Relaxed structures: BaNiF6

Films of BaNiF6 with (11-20) faces were cut to different thicknesses. Each has the bulk's composition, and bare surfaces. The in-plane lattice was held at the bulk's, and all atoms relaxed.

BaNiF6 (R-3m), relaxed in r2SCAN+rVV10:
{"group": "R-3m", "cell": {"a": 7.263, "c": 6.925}, "sites": [["Ba", "3a", 0, 0, 0], ["F", "18h", 0.1066, 0.5533, 0.319], ["Ni", "3b", 0, 0, 0.5]]}

The (11-20) surface of BaNiF6 (R-3m), 3.7 Å film, relaxed in HSE06:
8
Lattice="4.8586 0.0101 0 -1.5072 6.1383 0 0 0 15.475" pbc="T T F"
F 3.45 0.767 6.51
F -0.099 5.381 6.51
Ni 2.429 0.005 7.738
F 1.483 1.528 7.738
Ba -0.754 3.069 7.738
F 1.868 4.62 7.738
F 3.45 0.767 8.965
F -0.099 5.381 8.965

The (11-20) surface of BaNiF6 (R-3m), 3.7 Å film, relaxed in PBEsol:
8
Lattice="4.8111 0 0 -1.5051 6.0652 0 0 0 15.475" pbc="T T F"
F 3.452 0.747 6.499
F -0.146 5.318 6.499
Ni 2.406 0 7.738
F 1.496 1.562 7.738
Ba -0.753 3.033 7.738
F 1.81 4.503 7.738
F 3.452 0.747 8.976
F -0.146 5.318 8.976

The (11-20) surface of BaNiF6 (R-3m), 3.7 Å film, relaxed in r2SCAN:
8
Lattice="4.8217 0.0164 0 -1.4877 6.1002 0 0 0 15.475" pbc="T T F"
F 3.463 0.737 6.504
F -0.129 5.379 6.504
Ni 2.411 0.008 7.738
F 1.512 1.57 7.738
Ba -0.744 3.05 7.738
F 1.822 4.547 7.738
F 3.463 0.737 8.971
F -0.129 5.379 8.971

The (11-20) surface of BaNiF6 (R-3m), 3.7 Å film, relaxed in r2SCAN+rVV10:
8
Lattice="4.787 0.0203 0 -1.4719 6.0616 0 0 0 15.475" pbc="T T F"
F 3.453 0.725 6.504
F -0.137 5.357 6.504
Ni 2.394 0.01 7.738
F 1.512 1.578 7.738
Ba -0.736 3.031 7.738
F 1.803 4.504 7.738
F 3.453 0.725 8.971
F -0.137 5.357 8.971

The (11-20) surface of BaNiF6 (R-3m), 7.3 Å film, relaxed in HSE06:
16
Lattice="4.8586 0.0101 0 -1.5072 6.1383 0 0 0 19.1331" pbc="T T F"
F 3.511 0.667 6.467
F -0.16 5.482 6.467
Ni 2.429 0.005 7.664
F 1.616 1.587 7.657
F 1.735 4.561 7.657
Ba -0.754 3.069 7.882
F 3.534 0.636 8.931
F -0.183 5.512 8.931
F 0.571 2.443 10.202
F 2.78 3.706 10.202
Ba 0 0 11.251
F 2.489 1.492 11.476
Ni 1.676 3.074 11.47
F 0.862 4.656 11.476
F 0.594 2.413 12.666
F 2.757 3.736 12.666

The (11-20) surface of BaNiF6 (R-3m), 7.3 Å film, relaxed in PBEsol:
16
Lattice="4.8111 0 0 -1.5051 6.0652 0 0 0 19.1331" pbc="T T F"
F 3.504 0.664 6.477
F -0.198 5.401 6.477
Ni 2.406 0 7.684
F 1.602 1.604 7.673
F 1.704 4.461 7.673
Ba -0.753 3.033 7.882
F 3.52 0.63 8.958
F -0.214 5.435 8.958
F 0.539 2.403 10.175
F 2.767 3.663 10.175
Ba 0 0 11.252
Ni 1.653 3.033 11.45
F 2.457 1.429 11.46
F 0.849 4.636 11.46
F 0.555 2.368 12.656
F 2.751 3.697 12.656

The (11-20) surface of BaNiF6 (R-3m), 7.3 Å film, relaxed in r2SCAN:
16
Lattice="4.8217 0.0164 0 -1.4877 6.1002 0 0 0 19.1331" pbc="T T F"
F 3.508 0.661 6.481
F -0.174 5.456 6.481
Ni 2.411 0.008 7.686
F 1.607 1.605 7.677
F 1.727 4.511 7.677
Ba -0.744 3.05 7.867
F 3.523 0.632 8.957
F -0.189 5.484 8.957
F 0.555 2.434 10.176
F 2.779 3.682 10.176
Ba 0 0 11.266
Ni 1.667 3.058 11.447
F 2.471 1.461 11.456
F 0.863 4.655 11.456
F 0.57 2.406 12.652
F 2.764 3.711 12.652

The (11-20) surface of BaNiF6 (R-3m), 7.3 Å film, relaxed in r2SCAN+rVV10:
16
Lattice="4.787 0.0203 0 -1.4719 6.0616 0 0 0 19.1331" pbc="T T F"
F 3.492 0.656 6.493
F -0.177 5.425 6.493
Ni 2.394 0.01 7.697
F 1.595 1.607 7.688
F 1.72 4.475 7.688
Ba -0.736 3.031 7.867
F 3.505 0.629 8.968
F -0.189 5.453 8.968
F 0.546 2.422 10.166
F 2.769 3.66 10.166
Ba 0 0 11.266
F 2.456 1.444 11.445
Ni 1.658 3.041 11.436
F 0.859 4.638 11.445
F 0.559 2.395 12.64
F 2.756 3.687 12.64

The (11-20) surface of BaNiF6 (R-3m), 11.0 Å film, relaxed in HSE06:
24
Lattice="4.8586 0.0101 0 -1.5072 6.1383 0 0 0 22.7913" pbc="T T F"
F 3.509 0.671 6.466
F -0.158 5.477 6.466
Ni 2.429 0.005 7.67
F 1.613 1.588 7.658
F 1.738 4.561 7.658
Ba -0.754 3.069 7.811
F 3.534 0.641 8.928
F -0.183 5.507 8.928
F 0.55 2.488 10.169
F 2.801 3.66 10.169
Ba 0 0 11.396
F 2.418 1.474 11.396
Ni 1.676 3.074 11.396
F 0.933 4.675 11.396
F 0.55 2.488 12.622
F 2.801 3.66 12.622
F 3.534 0.641 13.863
F -0.183 5.507 13.863
Ba -0.754 3.069 14.98
Ni 2.429 0.005 15.121
F 1.613 1.588 15.133
F 1.738 4.561 15.133
F 3.509 0.671 16.325
F -0.158 5.477 16.325

The (11-20) surface of BaNiF6 (R-3m), 11.0 Å film, relaxed in PBEsol:
24
Lattice="4.8111 0 0 -1.5051 6.0652 0 0 0 22.7913" pbc="T T F"
F 3.502 0.666 6.49
F -0.196 5.399 6.49
Ni 2.406 0 7.704
F 1.601 1.605 7.688
F 1.705 4.46 7.688
Ba -0.753 3.033 7.836
F 3.522 0.634 8.97
F -0.216 5.431 8.97
F 0.519 2.436 10.16
F 2.787 3.629 10.16
Ba 0 0 11.396
F 2.401 1.417 11.396
Ni 1.653 3.033 11.396
F 0.905 4.648 11.396
F 0.519 2.436 12.631
F 2.787 3.629 12.631
F 3.522 0.634 13.821
F -0.216 5.431 13.821
Ba -0.753 3.033 14.956
Ni 2.406 0 15.088
F 1.601 1.605 15.103
F 1.705 4.46 15.103
F 3.502 0.666 16.301
F -0.196 5.399 16.301

The (11-20) surface of BaNiF6 (R-3m), 11.0 Å film, relaxed in r2SCAN:
24
Lattice="4.8217 0.0164 0 -1.4877 6.1002 0 0 0 22.7913" pbc="T T F"
F 3.507 0.662 6.496
F -0.173 5.455 6.496
Ni 2.411 0.008 7.707
F 1.607 1.607 7.694
F 1.727 4.51 7.694
Ba -0.744 3.05 7.824
F 3.526 0.635 8.971
F -0.192 5.482 8.971
F 0.536 2.47 10.161
F 2.798 3.646 10.161
Ba 0 0 11.396
F 2.416 1.45 11.396
Ni 1.667 3.058 11.396
F 0.918 4.666 11.396
F 0.536 2.47 12.63
F 2.798 3.646 12.63
F 3.526 0.635 13.821
F -0.192 5.482 13.821
Ba -0.744 3.05 14.968
Ni 2.411 0.008 15.084
F 1.607 1.607 15.097
F 1.727 4.51 15.097
F 3.507 0.662 16.295
F -0.173 5.455 16.295

The (11-20) surface of BaNiF6 (R-3m), 11.0 Å film, relaxed in r2SCAN+rVV10:
24
Lattice="4.787 0.0203 0 -1.4719 6.0616 0 0 0 22.7913" pbc="T T F"
F 3.492 0.656 6.522
F -0.176 5.426 6.522
Ni 2.394 0.01 7.733
F 1.596 1.609 7.72
F 1.719 4.473 7.72
Ba -0.736 3.031 7.84
F 3.508 0.632 8.995
F -0.193 5.45 8.995
F 0.529 2.454 10.162
F 2.786 3.627 10.162
Ba 0 0 11.396
F 2.406 1.436 11.396
Ni 1.658 3.041 11.396
F 0.91 4.646 11.396
F 0.529 2.454 12.629
F 2.786 3.627 12.629
F 3.508 0.632 13.796
F -0.193 5.45 13.796
Ba -0.736 3.031 14.952
Ni 2.394 0.01 15.058
F 1.596 1.609 15.071
F 1.719 4.473 15.071
F 3.492 0.656 16.269
F -0.176 5.426 16.269
